Relaxed structures: Si4CGe3

One point defect at a time was put into Si4CGe3: Si vacancy (next to 2 C); Ge-on-Si antisite (next to 4 Ge); Ge interstitial. The perfect cell has 32 atoms. Its lattice was held, and the atoms relaxed.

A neutral Si vacancy (next to 2 C) in Si4CGe3 (Amm2), 32-atom cell, relaxed in PBEsol (GPAW):
{"group": "Imm2", "cell": {"a": 7.472, "b": 14.843, "c": 10.535}, "sites": [["C", "4d", 0, 0.163, 0.8471], ["C", "4d", 0, 0.3812, 0.8774], ["Ge", "4c", 0.2173, 0, 0.1227], ["Ge", "4c", 0.2492, 0, 0.6355], ["Ge", "4d", 0, 0.1248, 0.3727], ["Ge", "4d", 0, 0.374, 0.3753], ["Ge", "8e", 0.237, 0.246, 0.1235], ["Si", "2a", 0, 0, 0.5054], ["Si", "2b", 0, 0.5, 0.5107], ["Si", "2b", 0, 0.5, 0.9813], ["Si", "4d", 0, 0.2482, 0.5082], ["Si", "4d", 0, 0.2582, 0.9644], ["Si", "8e", 0.2134, 0.1318, 0.7663], ["Si", "8e", 0.2146, 0.3796, 0.7655]]}

A neutral Ge-on-Si antisite (next to 4 Ge) in Si4CGe3 (Amm2), 32-atom cell, relaxed in PBEsol (GPAW):
{"group": "Imm2", "cell": {"a": 7.472, "b": 14.843, "c": 10.535}, "sites": [["C", "4d", 0, 0.1249, 0.8733], ["C", "4d", 0, 0.3747, 0.8731], ["Ge", "2a", 0, 0, 0.5], ["Ge", "4c", 0.2445, 0.5, 0.1284], ["Ge", "4c", 0.2482, 0, 0.1264], ["Ge", "4d", 0, 0.127, 0.3668], ["Ge", "4d", 0, 0.3748, 0.371], ["Ge", "8e", 0.2483, 0.2505, 0.126], ["Si", "2a", 0, 0, 0.9752], ["Si", "2b", 0, 0.5, 0.5008], ["Si", "2b", 0, 0.5, 0.9752], ["Si", "4d", 0, 0.2497, 0.5007], ["Si", "4d", 0, 0.2501, 0.975], ["Si", "8e", 0.2165, 0.3746, 0.7636], ["Si", "8e", 0.2178, 0.1252, 0.7652]]}

A neutral Ge interstitial in Si4CGe3 (Amm2), 32-atom cell, relaxed in PBEsol (GPAW):
33
Lattice="0 -7.4716 0 7.4213 -3.7358 5.2673 -7.4213 -3.7358 5.2673" pbc="T T T"
Si 0.013 -3.736 0.115
Ge -1.9 -3.736 1.408
Ge 1.911 -3.736 1.419
Si -1.988 -9.091 2.541
Si 1.969 -9.091 2.534
Si -1.988 -5.852 2.541
Si 1.969 -5.852 2.534
Ge -0.007 -9.285 3.865
Ge -0.007 -5.658 3.865
Ge -3.775 -9.392 4.017
Ge 3.778 -9.387 3.999
Ge -3.775 -5.551 4.017
Ge 3.778 -5.556 3.999
Si -6.294 -3.736 5.215
Ge 6.213 -3.736 5.155
Si -3.68 -7.472 5.289
Si -0.001 -7.472 5.278
Si 3.696 -7.472 5.274
Si -0.014 -11.207 5.431
Si -3.472 -11.207 5.597
Si 3.444 -11.207 5.586
C -1.738 -11.207 6.547
C 1.725 -11.207 6.514
C -5.099 -11.207 6.72
Ge -1.829 -7.472 6.684
Ge 1.845 -7.472 6.659
C 5 -11.207 6.791
Si -1.812 -12.801 7.742
Si 1.862 -12.791 7.698
Si -1.812 -9.614 7.742
Si 1.862 -9.624 7.698
Ge 0.063 -12.992 9.172
Ge 0.063 -9.422 9.172
